Relaxed structures: CdZnS2

Biaxial strain was applied to CdZnS2 in the (0001) plane. Positive strain is tensile. Indices refer to the conventional cell of the ordered crystal (P3m1). The atoms and the rest of the lattice relaxed, so that the only stress is the imposed one.

CdZnS2 (P3m1), +1.5% biaxial strain in the (0001) plane, relaxed in PBE (VASP):
{"group": "P3m1", "cell": {"a": 4.068, "c": 13.122}, "sites": [["Cd", "1b", "1/3", "2/3", 0.9921], ["Cd", "1c", "2/3", "1/3", 0.2602], ["S", "1a", 0, 0, 0.9197], ["S", "1b", "1/3", "2/3", 0.1866], ["S", "1b", "1/3", "2/3", 0.6877], ["S", "1c", "2/3", "1/3", 0.4555], ["Zn", "1a", 0, 0, 0.7403], ["Zn", "1b", "1/3", "2/3", 0.508]]}

CdZnS2 (P3m1), +3% biaxial strain in the (0001) plane, relaxed in PBE (VASP):
{"group": "P3m1", "cell": {"a": 4.129, "c": 12.99}, "sites": [["Cd", "1b", "1/3", "2/3", 0.9907], ["Cd", "1c", "2/3", "1/3", 0.2584], ["S", "1a", 0, 0, 0.9213], ["S", "1b", "1/3", "2/3", 0.1877], ["S", "1b", "1/3", "2/3", 0.6887], ["S", "1c", "2/3", "1/3", 0.456], ["Zn", "1a", 0, 0, 0.74], ["Zn", "1b", "1/3", "2/3", 0.5071]]}

CdZnS2 (P3m1), +4.5% biaxial strain in the (0001) plane, relaxed in PBE (VASP):
{"group": "P3m1", "cell": {"a": 4.189, "c": 12.862}, "sites": [["Cd", "1b", "1/3", "2/3", 0.9893], ["Cd", "1c", "2/3", "1/3", 0.2567], ["S", "1a", 0, 0, 0.9229], ["S", "1b", "1/3", "2/3", 0.1886], ["S", "1b", "1/3", "2/3", 0.6897], ["S", "1c", "2/3", "1/3", 0.4565], ["Zn", "1a", 0, 0, 0.7399], ["Zn", "1b", "1/3", "2/3", 0.5064]]}

CdZnS2 (P3m1), +4.5% biaxial strain in the (0001) plane, other dimensions held, relaxed in PBE (VASP):
{"group": "P3m1", "cell": {"a": 4.189, "c": 13.254}, "sites": [["Cd", "1b", "1/3", "2/3", 0.991], ["Cd", "1c", "2/3", "1/3", 0.258], ["S", "1a", 0, 0, 0.9214], ["S", "1b", "1/3", "2/3", 0.1872], ["S", "1b", "1/3", "2/3", 0.6882], ["S", "1c", "2/3", "1/3", 0.4548], ["Zn", "1a", 0, 0, 0.7414], ["Zn", "1b", "1/3", "2/3", 0.508]]}
